Trigonal VMo2TaS8 from first principles

The starting structure is that of MoS2 (P6_3/mmc), with 1/4 of the Mo replaced by V and 1/4 of the Mo replaced by Ta in one ordered arrangement.

Method
The geometry is from r2SCAN+rVV10 (VASP, 520 eV cutoff) under symmetry constraints. Single-point runs followed with the hybrid HSE06 (VASP).

Computing times, on virtual CPUs of a shared Intel Xeon server
Method | k-points | One run
r2SCAN+rVV10 (VASP) | 11×11×1 | not given
r2SCAN-L (VASP) | 11×11×1 | not given
r2SCAN (VASP) | 11×11×1 | not given
HSE06 (VASP) | 10×10×1 | not given
PBEsol+DMFT (w2dynamics) | 12×12×2 | 24 min on 8 CPUs
One run is the wall time to compute the 12-atom cell from scratch, at fixed geometry with those k-points, plus any analysis of its bands, orbitals and charges, which differs between methods. HSE06 (VASP) takes its exact exchange from every second k-point along each axis. DMFT's k-points and times are for primitive cells, which can have fewer atoms, and one run covers its bands and all the iterations of its loop.

r2SCAN+rVV10 tends to overstate a metal's moments. The formation energy's elemental references include the S8 molecule. HSE06 tends to make a metal's bands too wide and its moments too large, so a GGA is often nearer to measurement. The density of states is a broadened average over interpolated bands, and can be 20% or more from the value at the Fermi level itself. The spins were started parallel, and another order may lie lower.

Structure
data_VMo2TaS8
_symmetry_space_group_name_H-M 'P3m1'
_symmetry_Int_Tables_number 156
_cell_length_a 3.218
_cell_length_b 3.218
_cell_length_c 24.595
_cell_angle_alpha 90
_cell_angle_beta 90
_cell_angle_gamma 120
loop_
_atom_site_label
_atom_site_fract_x
_atom_site_fract_y
_atom_site_fract_z
S1 0.6667 0.3333 0.3144
S2 0.3333 0.6667 0.189
S3 0.6667 0.3333 0.4339
S4 0.3333 0.6667 0.0637
S5 0.6667 0.3333 0.8132
S6 0.3333 0.6667 0.6884
S7 0.6667 0.3333 0.9386
S8 0.3333 0.6667 0.5589
V1 0.3333 0.6667 0.3742
Mo1 0.6667 0.3333 0.1263
Mo2 0.3333 0.6667 0.8759
Ta1 0.6667 0.3333 0.6236

Properties
Property | Method and value
Formation energy (eV/atom) | r2SCAN+rVV10 gives −1.111
Spin moment per atom (μB) | r2SCAN+rVV10 gives 0.13, HSE06 gives 0.08
Volume per atom (Å³) | r2SCAN+rVV10 gives 18.38
Density of states within 0.4 eV of E_F (states/eV per atom) | r2SCAN+rVV10 gives 0.20, HSE06 gives 0.14

It has no band gap in r2SCAN+rVV10, and the states at the Fermi level are mainly Ta d and V d. It has none in HSE06 either. Local-orbital LDA in the program SIESTA disagrees on the density of states within 0.4 eV of E_F, giving 0.36 states/eV per atom. LDA in the program GPAW disagrees on the density of states within 0.4 eV of E_F, giving 0.35 states/eV per atom. Dynamical mean-field theory (PBEsol+DMFT in w2dynamics; U = 3.2 eV and J = 0.53 eV on Mo d; U = 4.9 eV and J = 0.64 eV on V d; a static U of 3 eV on S p) describes the paramagnet at 600 K. Such results depend on U and J, and some true Mott insulators stay metals. The paramagnet is a Fermi liquid. It has a mass enhancement of 1.3 and no large unscreened d moment.